Relaxed structures: Mg2Cd3Te5

Biaxial strain was applied to Mg2Cd3Te5 in the (10-10) plane. Positive strain is tensile. Indices refer to the conventional cell of the ordered crystal (R3m). On the cubic axes of the simpler crystal in which Mg and Cd aren't told apart, (10-10) is of the type {211}. The atoms and the rest of the lattice relaxed, so that the only stress is the imposed one.

Mg2Cd3Te5 (R3m), relaxed in HSE06:
{"group": "R3m", "cell": {"a": 4.617, "c": 56.397}, "sites": [["Cd", "3a", 0, 0, 0.0002], ["Cd", "3a", 0, 0, 0.2005], ["Cd", "3a", 0, 0, 0.7997], ["Mg", "3a", 0, 0, 0.3995], ["Mg", "3a", 0, 0, 0.5999], ["Te", "3a", 0, 0, 0.0506], ["Te", "3a", 0, 0, 0.2509], ["Te", "3a", 0, 0, 0.4492], ["Te", "3a", 0, 0, 0.6495], ["Te", "3a", 0, 0, 0.85]]}

Mg2Cd3Te5 (R3m), -1% biaxial strain in the (10-10) plane, relaxed in HSE06:
{"group": "Cm", "cell": {"a": 8.074, "b": 4.571, "c": 18.826, "beta": 98.68}, "sites": [["Cd", "2a", 0.1996, 0, 0.6012], ["Cd", "2a", 0.2985, 0.5, 0.3986], ["Cd", "2a", 0.4991, 0.5, 0.0002], ["Mg", "2a", 0.0989, 0.5, 0.7993], ["Mg", "2a", 0.3985, 0, 0.198], ["Te", "2a", 0.0516, 0, 0.1522], ["Te", "2a", 0.1505, 0.5, 0.9489], ["Te", "2a", 0.252, 0, 0.7534], ["Te", "2a", 0.3511, 0.5, 0.5504], ["Te", "2a", 0.4501, 0, 0.3477]]}

Mg2Cd3Te5 (R3m), -1% biaxial strain in the (10-10) plane, relaxed in PBEsol:
{"group": "Cm", "cell": {"a": 8.014, "b": 4.534, "c": 18.659, "beta": 98.73}, "sites": [["Cd", "2a", 0.0009, 0, 0], ["Cd", "2a", 0.2013, 0, 0.601], ["Cd", "2a", 0.3007, 0.5, 0.3994], ["Mg", "2a", 0.1016, 0.5, 0.8018], ["Mg", "2a", 0.4013, 0, 0.201], ["Te", "2a", 0.0495, 0.5, 0.6513], ["Te", "2a", 0.1488, 0, 0.4495], ["Te", "2a", 0.2482, 0.5, 0.2474], ["Te", "2a", 0.3492, 0, 0.0505], ["Te", "2a", 0.4485, 0.5, 0.8482]]}

Mg2Cd3Te5 (R3m), -1% biaxial strain in the (10-10) plane, relaxed in r2SCAN:
{"group": "Cm", "cell": {"a": 8.073, "b": 4.569, "c": 18.82, "beta": 98.71}, "sites": [["Cd", "2a", 0.1995, 0, 0.6012], ["Cd", "2a", 0.2985, 0.5, 0.3987], ["Cd", "2a", 0.4991, 0.5, 0.0002], ["Mg", "2a", 0.0989, 0.5, 0.7991], ["Mg", "2a", 0.3985, 0, 0.198], ["Te", "2a", 0.0517, 0, 0.1523], ["Te", "2a", 0.1505, 0.5, 0.9489], ["Te", "2a", 0.2521, 0, 0.7534], ["Te", "2a", 0.3511, 0.5, 0.5505], ["Te", "2a", 0.4501, 0, 0.3478]]}

Mg2Cd3Te5 (R3m), -2% biaxial strain in the (10-10) plane, relaxed in HSE06:
{"group": "Cm", "cell": {"a": 8.153, "b": 4.525, "c": 18.666, "beta": 99.31}, "sites": [["Cd", "2a", 0.1986, 0, 0.6009], ["Cd", "2a", 0.2973, 0.5, 0.3981], ["Cd", "2a", 0.498, 0.5, 0.9998], ["Mg", "2a", 0.098, 0.5, 0.7989], ["Mg", "2a", 0.3975, 0, 0.1975], ["Te", "2a", 0.0527, 0, 0.1527], ["Te", "2a", 0.1515, 0.5, 0.9493], ["Te", "2a", 0.2532, 0, 0.754], ["Te", "2a", 0.3522, 0.5, 0.5509], ["Te", "2a", 0.451, 0, 0.3479]]}

Mg2Cd3Te5 (R3m), -2% biaxial strain in the (10-10) plane, relaxed in PBEsol:
{"group": "Cm", "cell": {"a": 8.098, "b": 4.488, "c": 18.502, "beta": 99.4}, "sites": [["Cd", "2a", 0.002, 0, 0.0004], ["Cd", "2a", 0.2026, 0, 0.6016], ["Cd", "2a", 0.3017, 0.5, 0.3997], ["Mg", "2a", 0.1028, 0.5, 0.8024], ["Mg", "2a", 0.4025, 0, 0.2015], ["Te", "2a", 0.0485, 0.5, 0.651], ["Te", "2a", 0.1476, 0, 0.449], ["Te", "2a", 0.247, 0.5, 0.2467], ["Te", "2a", 0.3481, 0, 0.0502], ["Te", "2a", 0.4473, 0.5, 0.8475]]}

Mg2Cd3Te5 (R3m), -2% biaxial strain in the (10-10) plane, relaxed in r2SCAN:
{"group": "Cm", "cell": {"a": 8.154, "b": 4.523, "c": 18.661, "beta": 99.37}, "sites": [["Cd", "2a", 0.1985, 0, 0.6008], ["Cd", "2a", 0.2973, 0.5, 0.3982], ["Cd", "2a", 0.4979, 0.5, 0.9998], ["Mg", "2a", 0.0979, 0.5, 0.7987], ["Mg", "2a", 0.3975, 0, 0.1974], ["Te", "2a", 0.0528, 0, 0.1528], ["Te", "2a", 0.1515, 0.5, 0.9493], ["Te", "2a", 0.2533, 0, 0.754], ["Te", "2a", 0.3523, 0.5, 0.5509], ["Te", "2a", 0.451, 0, 0.348]]}

Mg2Cd3Te5 (R3m), -3% biaxial strain in the (10-10) plane, relaxed in HSE06:
{"group": "Cm", "cell": {"a": 8.234, "b": 4.479, "c": 18.507, "beta": 99.95}, "sites": [["Cd", "2a", 0.0031, 0, 0.0006], ["Cd", "2a", 0.204, 0, 0.6025], ["Cd", "2a", 0.3024, 0.5, 0.3994], ["Mg", "2a", 0.1036, 0.5, 0.8031], ["Mg", "2a", 0.4031, 0, 0.2016], ["Te", "2a", 0.0481, 0.5, 0.6518], ["Te", "2a", 0.1466, 0, 0.4487], ["Te", "2a", 0.2456, 0.5, 0.2453], ["Te", "2a", 0.3475, 0, 0.0504], ["Te", "2a", 0.4461, 0.5, 0.8466]]}

Mg2Cd3Te5 (R3m), -3% biaxial strain in the (10-10) plane, relaxed in PBEsol:
{"group": "Cm", "cell": {"a": 8.183, "b": 4.443, "c": 18.347, "beta": 100.07}, "sites": [["Cd", "2a", 0.1973, 0, 0.6], ["Cd", "2a", 0.2961, 0.5, 0.3977], ["Cd", "2a", 0.4968, 0.5, 0.9992], ["Mg", "2a", 0.0964, 0.5, 0.798], ["Mg", "2a", 0.3961, 0, 0.197], ["Te", "2a", 0.054, 0, 0.1532], ["Te", "2a", 0.1529, 0.5, 0.9502], ["Te", "2a", 0.2543, 0, 0.7541], ["Te", "2a", 0.3536, 0.5, 0.5514], ["Te", "2a", 0.4524, 0, 0.3492]]}

Mg2Cd3Te5 (R3m), -3% biaxial strain in the (10-10) plane, relaxed in r2SCAN:
{"group": "Cm", "cell": {"a": 8.237, "b": 4.477, "c": 18.504, "beta": 100.03}, "sites": [["Cd", "2a", 0.0033, 0, 0.0006], ["Cd", "2a", 0.2041, 0, 0.6024], ["Cd", "2a", 0.3025, 0.5, 0.3995], ["Mg", "2a", 0.1036, 0.5, 0.8031], ["Mg", "2a", 0.4031, 0, 0.2018], ["Te", "2a", 0.0481, 0.5, 0.6517], ["Te", "2a", 0.1465, 0, 0.4486], ["Te", "2a", 0.2455, 0.5, 0.2453], ["Te", "2a", 0.3475, 0, 0.0504], ["Te", "2a", 0.4459, 0.5, 0.8465]]}

Mg2Cd3Te5 (R3m), -3% biaxial strain in the (10-10) plane, other dimensions held, relaxed in HSE06:
{"group": "Cm", "cell": {"a": 7.997, "b": 4.479, "c": 18.429, "beta": 98.32}, "sites": [["Cd", "2a", 0.0023, 0, 0], ["Cd", "2a", 0.2031, 0, 0.6018], ["Cd", "2a", 0.3019, 0.5, 0.3987], ["Mg", "2a", 0.1026, 0.5, 0.8026], ["Mg", "2a", 0.4021, 0, 0.2011], ["Te", "2a", 0.0488, 0.5, 0.6526], ["Te", "2a", 0.1477, 0, 0.4493], ["Te", "2a", 0.2463, 0.5, 0.2457], ["Te", "2a", 0.3483, 0, 0.0511], ["Te", "2a", 0.4468, 0.5, 0.8472]]}

Mg2Cd3Te5 (R3m), -3% biaxial strain in the (10-10) plane, other dimensions held, relaxed in PBEsol:
{"group": "Cm", "cell": {"a": 7.933, "b": 4.443, "c": 18.263, "beta": 98.32}, "sites": [["Cd", "2a", 0.1977, 0, 0.6008], ["Cd", "2a", 0.2975, 0.5, 0.3985], ["Cd", "2a", 0.4979, 0.5, 0.9999], ["Mg", "2a", 0.0974, 0.5, 0.7986], ["Mg", "2a", 0.3969, 0, 0.1975], ["Te", "2a", 0.0529, 0, 0.1525], ["Te", "2a", 0.1522, 0.5, 0.9494], ["Te", "2a", 0.2533, 0, 0.7536], ["Te", "2a", 0.3522, 0.5, 0.5508], ["Te", "2a", 0.452, 0, 0.3484]]}

Mg2Cd3Te5 (R3m), -3% biaxial strain in the (10-10) plane, other dimensions held, relaxed in r2SCAN:
{"group": "Cm", "cell": {"a": 7.994, "b": 4.477, "c": 18.422, "beta": 98.32}, "sites": [["Cd", "2a", 0.0025, 0, 0.9999], ["Cd", "2a", 0.2032, 0, 0.6017], ["Cd", "2a", 0.302, 0.5, 0.3987], ["Mg", "2a", 0.1026, 0.5, 0.8027], ["Mg", "2a", 0.4021, 0, 0.2013], ["Te", "2a", 0.0489, 0.5, 0.6525], ["Te", "2a", 0.1477, 0, 0.4493], ["Te", "2a", 0.2461, 0.5, 0.2457], ["Te", "2a", 0.3484, 0, 0.0511], ["Te", "2a", 0.4466, 0.5, 0.8471]]}
